Relaxed structures: ScInSe2

In ScInSe2, one Se atom in 26 (site 1 of 2) was replaced by As or Sb. All runs used one cell of 52 atoms, in which the atoms and the lattice relaxed.

As substituting for Se (site 1 of 2) in ScInSe2 (R3m), 1 in 26, relaxed in r2SCAN (our DFT code) (doubtful: the cells may differ in a second way, such as a distortion that only some of them made, so their differences needn't come from the stated change):
{"group": "R3", "cell": {"a": 14.051, "c": 23.597}, "sites": [["As", "3a", 0, 0, 0.2898], ["In", "3a", 0, 0, 0.5423], ["In", "9b", 0.0257, 0.4342, 0.1789], ["In", "9b", 0.0533, 0.8697, 0.8672], ["In", "9b", 0.0987, 0.7433, 0.1751], ["In", "9b", 0.1766, 0.051, 0.2094], ["Sc", "3a", 0, 0, 0.6956], ["Sc", "9b", 0.0273, 0.4369, 0.3574], ["Sc", "9b", 0.0493, 0.8738, 0.0273], ["Sc", "9b", 0.104, 0.7437, 0.3572], ["Sc", "9b", 0.1799, 0.0504, 0.3588], ["Se", "3a", 0, 0, 0.0917], ["Se", "9b", 0.0254, 0.4354, 0.7568], ["Se", "9b", 0.0254, 0.4349, 0.9596], ["Se", "9b", 0.0507, 0.8711, 0.4222], ["Se", "9b", 0.0508, 0.8735, 0.6276], ["Se", "9b", 0.1018, 0.7438, 0.7549], ["Se", "9b", 0.1023, 0.7456, 0.9606], ["Se", "9b", 0.1788, 0.0508, 0.9601], ["Se", "9b", 0.182, 0.0516, 0.757]]}

As substituting for Se (site 1 of 2) in ScInSe2 (R3m), 1 in 26, relaxed in PBEsol (our DFT code):
{"group": "R3", "cell": {"a": 13.805, "c": 22.847}, "sites": [["As", "3a", 0, 0, 0.1743], ["In", "3a", 0, 0, 0.9358], ["In", "9b", 0.0251, 0.5895, 0.6065], ["In", "9b", 0.0503, 0.1755, 0.2609], ["In", "9b", 0.0999, 0.3583, 0.6048], ["In", "9b", 0.182, 0.1289, 0.6037], ["Sc", "3a", 0, 0, 0.7696], ["Sc", "9b", 0.0263, 0.5905, 0.4362], ["Sc", "9b", 0.0512, 0.1786, 0.1033], ["Sc", "9b", 0.1026, 0.3584, 0.4361], ["Sc", "9b", 0.1781, 0.1269, 0.4353], ["Se", "3a", 0, 0, 0.3681], ["Se", "9b", 0.0241, 0.5896, 0.8372], ["Se", "9b", 0.0258, 0.5899, 0.0361], ["Se", "9b", 0.0509, 0.1792, 0.5039], ["Se", "9b", 0.0512, 0.1796, 0.7028], ["Se", "9b", 0.1019, 0.3577, 0.8374], ["Se", "9b", 0.1024, 0.359, 0.0362], ["Se", "9b", 0.1793, 0.1279, 0.0364], ["Se", "9b", 0.1795, 0.1284, 0.8374]]}

As substituting for Se (site 1 of 2) in ScInSe2 (R3m), 1 in 26, relaxed in HSE06 (VASP):
{"group": "R3", "cell": {"a": 14.078, "c": 23.236}, "sites": [["As", "3a", 0, 0, 0.7078], ["In", "3a", 0, 0, 0.4672], ["In", "9b", 0.0236, 0.5895, 0.1524], ["In", "9b", 0.05, 0.1729, 0.7921], ["In", "9b", 0.1011, 0.3582, 0.1455], ["In", "9b", 0.1827, 0.129, 0.1423], ["Sc", "3a", 0, 0, 0.3069], ["Sc", "9b", 0.0257, 0.5898, 0.9759], ["Sc", "9b", 0.0525, 0.1827, 0.6404], ["Sc", "9b", 0.1034, 0.3587, 0.9753], ["Sc", "9b", 0.1766, 0.1256, 0.9739], ["Se", "3a", 0, 0, 0.9088], ["Se", "9b", 0.0243, 0.5884, 0.374], ["Se", "9b", 0.0251, 0.5905, 0.5773], ["Se", "9b", 0.0514, 0.1792, 0.0407], ["Se", "9b", 0.0517, 0.181, 0.2432], ["Se", "9b", 0.1009, 0.3585, 0.3742], ["Se", "9b", 0.1026, 0.3606, 0.5755], ["Se", "9b", 0.1786, 0.1277, 0.3737], ["Se", "9b", 0.179, 0.1278, 0.577]]}

Sb substituting for Se (site 1 of 2) in ScInSe2 (R3m), 1 in 26, relaxed in r2SCAN (our DFT code) (doubtful: the cells may differ in a second way, such as a distortion that only some of them made, so their differences needn't come from the stated change):
{"group": "R3", "cell": {"a": 14.08, "c": 23.646}, "sites": [["In", "3a", 0, 0, 0.9289], ["In", "9b", 0.0254, 0.4323, 0.5743], ["In", "9b", 0.0589, 0.8714, 0.2441], ["In", "9b", 0.1032, 0.7397, 0.5574], ["In", "9b", 0.1912, 0.4651, 0.2583], ["Sb", "3a", 0, 0, 0.6607], ["Sc", "3a", 0, 0, 0.0823], ["Sc", "9b", 0.0265, 0.4375, 0.7436], ["Sc", "9b", 0.0495, 0.8752, 0.4105], ["Sc", "9b", 0.1042, 0.7449, 0.7425], ["Sc", "9b", 0.186, 0.0543, 0.744], ["Se", "3a", 0, 0, 0.475], ["Se", "9b", 0.0229, 0.4324, 0.3455], ["Se", "9b", 0.027, 0.4369, 0.1417], ["Se", "9b", 0.0503, 0.8738, 0.0139], ["Se", "9b", 0.051, 0.8734, 0.805], ["Se", "9b", 0.0998, 0.7444, 0.346], ["Se", "9b", 0.1004, 0.7419, 0.1399], ["Se", "9b", 0.1807, 0.051, 0.3443], ["Se", "9b", 0.1824, 0.0516, 0.1432]]}

Sb substituting for Se (site 1 of 2) in ScInSe2 (R3m), 1 in 26, relaxed in PBEsol (our DFT code):
{"group": "R3", "cell": {"a": 13.834, "c": 22.937}, "sites": [["In", "3a", 0, 0, 0.5258], ["In", "9b", 0.0232, 0.4321, 0.1909], ["In", "9b", 0.0551, 0.8721, 0.8581], ["In", "9b", 0.1027, 0.7416, 0.1892], ["In", "9b", 0.195, 0.4711, 0.8643], ["Sb", "3a", 0, 0, 0.2768], ["Sc", "3a", 0, 0, 0.6924], ["Sc", "9b", 0.0257, 0.4372, 0.3586], ["Sc", "9b", 0.0501, 0.8739, 0.0266], ["Sc", "9b", 0.1033, 0.7436, 0.359], ["Sc", "9b", 0.1838, 0.0532, 0.3595], ["Se", "3a", 0, 0, 0.0945], ["Se", "9b", 0.0234, 0.4341, 0.9583], ["Se", "9b", 0.0274, 0.4362, 0.7588], ["Se", "9b", 0.05, 0.8713, 0.6246], ["Se", "9b", 0.0512, 0.8729, 0.4244], ["Se", "9b", 0.0998, 0.7438, 0.959], ["Se", "9b", 0.1016, 0.743, 0.7583], ["Se", "9b", 0.1791, 0.0504, 0.958], ["Se", "9b", 0.1793, 0.0507, 0.7588]]}
